Relaxed structures: K2TaNbO6

One point defect at a time was put into K2TaNbO6: K vacancy; Nb vacancy. The perfect cell has 40 atoms. Its lattice was held, and the atoms relaxed.

A neutral K vacancy in K2TaNbO6 (Fm-3m), 40-atom cell, spin-polarized, relaxed in r2SCAN (VASP):
{"group": "P-43m", "cell": {"a": 7.993}, "sites": [["K", "1a", 0, 0, 0], ["K", "3c", 0, 0.5, 0.5], ["K", "3d", 0, 0, 0.5], ["Nb", "4e", 0.261, 0.261, 0.739], ["O", "12i", 0.0005, 0.2502, 0.2502], ["O", "12i", 0.2482, 0.2482, 0.5002], ["Ta", "4e", 0.2433, 0.2433, 0.2433]]}

A neutral Nb vacancy in K2TaNbO6 (Fm-3m), 40-atom cell, spin-polarized, relaxed in r2SCAN (VASP):
{"group": "Pm-3m", "cell": {"a": 7.993}, "sites": [["K", "8g", 0.258, 0.258, 0.258], ["Nb", "3d", 0, 0, 0.5], ["O", "6e", 0, 0, 0.2501], ["O", "6f", 0.2368, 0.5, 0.5], ["O", "12h", 0, 0.2481, 0.5], ["Ta", "1a", 0, 0, 0], ["Ta", "3c", 0, 0.5, 0.5]]}

A neutral Nb vacancy in K2TaNbO6 (Fm-3m), 40-atom cell, spin-polarized, relaxed in PBEsol (Quantum ESPRESSO):
{"group": "Pm-3m", "cell": {"a": 7.973}, "sites": [["K", "8g", 0.2589, 0.2589, 0.2589], ["Nb", "3d", 0, 0, 0.5], ["O", "6e", 0, 0, 0.2503], ["O", "6f", 0.2384, 0.5, 0.5], ["O", "12h", 0, 0.2482, 0.5], ["Ta", "1a", 0, 0, 0], ["Ta", "3c", 0, 0.5, 0.5]]}
